Relaxed structures: HfNbV2C4

The amount of Mn in HfNbV2C4 was varied, by putting it in place of one V atom (site 1 of 4) in cells of 48 and 16 atoms. In each cell the atoms and the lattice relaxed.

Mn substituting for V (site 1 of 4) in HfNbV2C4 (R3m), 8.33% Mn, spin-polarized, relaxed in r2SCAN:
48
Lattice="-4.6512 -2.6854 0.0006 4.6515 -2.6859 -0.0003 1.5484 0.894 19.9577" pbc="T T T"
C -3.112 -1.797 0.938
C -0.001 -1.778 0.938
C 3.111 -1.797 0.937
Hf 0 -3.579 2.311
Hf -1.553 -0.896 2.311
Hf 1.552 -0.897 2.31
C -1.551 -2.686 3.699
C 1.55 -2.686 3.698
C 0 0 3.694
Hf -3.102 -1.791 5.06
Hf 0 -1.79 5.057
Hf 3.101 -1.791 5.057
C -0.001 -3.581 6.457
C -1.55 -0.895 6.457
C 1.55 -0.896 6.456
Nb -1.549 -2.687 7.772
Nb 1.55 -2.684 7.772
Nb -0.002 -0.001 7.773
C -3.101 -1.79 9.084
C 0 -1.791 9.083
C 3.101 -1.791 9.083
V -0.001 -3.579 10.19
V -1.548 -0.894 10.189
V 1.551 -0.897 10.19
C -1.552 -2.686 11.387
C 1.55 -2.687 11.387
C 0 0 11.388
V -0.002 -1.791 12.546
V 3.099 -1.792 12.545
V -3.103 -1.792 12.566
C -0.002 -3.581 13.685
C -1.551 -0.896 13.685
C 1.549 -0.897 13.685
V -1.543 -2.692 14.829
V 1.549 -2.676 14.829
V -0.01 -0.006 14.83
C -3.103 -1.791 15.996
C -0.002 -1.792 16.005
C 3.099 -1.792 16.004
Nb 0.014 -3.592 17.323
Nb -1.569 -0.906 17.322
Nb 1.548 -0.878 17.323
C -1.562 -2.681 18.6
C 1.549 -2.698 18.6
C 0.007 0.004 18.6
V -0.002 -1.791 19.739
V 3.099 -1.792 19.738
Mn -3.104 -1.792 19.804

Mn substituting for V (site 1 of 4) in HfNbV2C4 (R3m), 8.33% Mn, spin-polarized, relaxed in PBEsol:
48
Lattice="-4.617 -2.6656 0.0005 4.6173 -2.666 -0.0002 1.5376 0.8877 19.7972" pbc="T T T"
C -3.088 -1.783 0.908
C 0 -1.766 0.908
C 3.088 -1.783 0.907
Hf 0 -3.552 2.278
Hf -1.541 -0.89 2.278
Hf 1.541 -0.89 2.278
C -1.539 -2.666 3.661
C 1.539 -2.666 3.661
C 0 0 3.654
Hf -3.079 -1.777 5.017
Hf 0 -1.777 5.016
Hf 3.078 -1.778 5.015
C 0 -3.554 6.411
C -1.539 -0.889 6.411
C 1.539 -0.889 6.41
Nb -1.539 -2.666 7.717
Nb 1.539 -2.665 7.717
Nb -0.001 -0.001 7.717
C -3.078 -1.777 9.021
C 0 -1.778 9.021
C 3.078 -1.777 9.021
V 0 -3.554 10.124
V -1.539 -0.889 10.124
V 1.539 -0.889 10.124
C -1.541 -2.666 11.302
C 1.538 -2.667 11.302
C 0 0 11.302
V -0.002 -1.778 12.447
V 3.077 -1.778 12.447
V -3.08 -1.778 12.46
C -0.002 -3.554 13.578
C -1.539 -0.888 13.578
C 1.538 -0.891 13.578
V -1.535 -2.67 14.713
V 1.538 -2.66 14.713
V -0.006 -0.004 14.713
C -3.079 -1.778 15.868
C -0.001 -1.778 15.868
C 3.077 -1.778 15.868
Nb 0.011 -3.562 17.183
Nb -1.552 -0.896 17.183
Nb 1.538 -0.876 17.183
C -1.547 -2.662 18.459
C 1.538 -2.675 18.458
C 0.006 0.003 18.459
Mn -3.08 -1.778 19.624
V -0.002 -1.778 19.576
V 3.077 -1.778 19.575

Mn substituting for V (site 1 of 4) in HfNbV2C4 (R3m), 25% Mn, spin-polarized, relaxed in r2SCAN:
16
Lattice="1.5532 2.6901 0 -1.5532 2.6901 0 0 -1.7934 19.8198" pbc="T T T"
C 0 3.587 0.885
Hf 0 1.793 2.253
C 0 0 3.633
Hf 0 3.587 5.002
C 0 1.793 6.393
Nb 0 0 7.709
C 0 3.587 9.018
V 0 1.793 10.123
C 0 0 11.317
V 0 3.587 12.482
C 0 1.793 13.609
V 0 0 14.757
C 0 3.587 15.924
Nb 0 1.793 17.233
C 0 0 18.503
Mn 0 3.587 19.626

Mn substituting for V (site 1 of 4) in HfNbV2C4 (R3m), 25% Mn, spin-polarized, relaxed in PBEsol:
16
Lattice="1.5423 2.6713 0 -1.5423 2.6713 0 0 -1.7809 19.5843" pbc="T T T"
C 0 3.562 0.823
Hf 0 1.781 2.178
C 0 0 3.563
Hf 0 3.562 4.92
C 0 1.781 6.31
Nb 0 0 7.618
C 0 3.562 8.92
V 0 1.781 10.021
C 0 0 11.192
V 0 3.562 12.344
C 0 1.781 13.465
V 0 0 14.584
C 0 3.562 15.755
Nb 0 1.781 17.081
C 0 0 18.32
Mn 0 3.562 19.372
